Relaxed structures: SrPbTi2O6

In SrPbTi2O6, every Ti atom was replaced by Zr, Sn or Hf. Each began in the structure of SrPbTi2O6, and the atoms and the lattice relaxed within its symmetry.

SrPbZr2O6 (I4mm), held on the lattice of SrPbTi2O6, relaxed in PBE (VASP):
{"group": "I4mm", "cell": {"a": 5.533, "c": 8.402}, "sites": [["O", "4b", 0, 0.5, 0.0212], ["O", "8c", 0.247, 0.247, 0.7425], ["Pb", "2a", 0, 0, 0.5529], ["Sr", "2a", 0, 0, 0.0478], ["Zr", "4b", 0, 0.5, 0.2886]]}
